Relaxed structures: CdSnF6

One point defect at a time was put into strained CdSnF6: Sn vacancy; Cd-on-Sn antisite. The perfect cell has 32 atoms. Its lattice was held, and the atoms relaxed.

CdSnF6 (R-3), under +1.2% of biaxial strain in the (0001) plane, relaxed in PBEsol (VASP):
{"group": "R-3", "cell": {"a": 5.41, "c": 14.692}, "sites": [["Cd", "3b", 0, 0, 0.5], ["F", "18f", 0.0222, 0.642, 0.745], ["Sn", "3a", 0, 0, 0]]}

A neutral Sn vacancy in CdSnF6 (R-3), under +1.2% of biaxial strain in the (0001) plane, 32-atom cell, spin-polarized, relaxed in PBEsol (VASP):
31
Lattice="0 -6.2466 -4.8974 -5.4097 3.1233 -4.8974 5.4097 3.1233 -4.8974" pbc="T T T"
F 0.578 -0.058 -13.013
F -2.548 -0.218 -10.93
F 1.415 -1.962 -10.767
F 0.96 1.896 -10.762
F -3.311 -2.803 -9.282
F -1.121 1.151 -8.861
F -0.544 -1.79 -8.68
F 1.797 0.327 -8.626
F 1.442 -3.737 -8.459
F -3.736 0.153 -8.523
F 2.027 3.183 -8.541
F 4.738 -1.788 -8.42
Cd -2.719 -4.323 -7.557
Cd -0.028 -0.075 -7.378
Cd 5.251 0.058 -7.283
Cd -3.495 4.08 -6.679
F -0.338 -4.982 -6.518
F -4.584 1.89 -6.364
F -1.305 3.455 -6.288
F 0.8 1.592 -6.18
F -2.127 -2.816 -6.108
F 3.424 -0.455 -6.148
F -1.872 -0.123 -6.087
F 0.855 -1.455 -5.887
F 4.602 2.693 -5.791
Sn 0.151 3.025 -4.977
Sn 2.557 -1.733 -4.897
Sn -2.763 -1.398 -4.852
F -1.122 1.732 -4.147
F -1.132 -1.605 -3.746
F 2.16 -0.207 -3.683

A neutral Cd-on-Sn antisite in CdSnF6 (R-3), under +1.2% of biaxial strain in the (0001) plane, 32-atom cell, spin-polarized, relaxed in PBEsol (VASP):
{"group": "R-3", "cell": {"a": 10.819, "c": 14.692}, "sites": [["Cd", "3a", 0, 0, 0], ["Cd", "3b", 0, 0, 0.5], ["Cd", "9d", 0, 0.5, 0.5], ["F", "18f", 0.0105, 0.1893, 0.2557], ["F", "18f", 0.0116, 0.6902, 0.2546], ["F", "18f", 0.0124, 0.1632, 0.9171], ["F", "18f", 0.0236, 0.8456, 0.4117], ["Sn", "9e", 0, 0.5, 0]]}
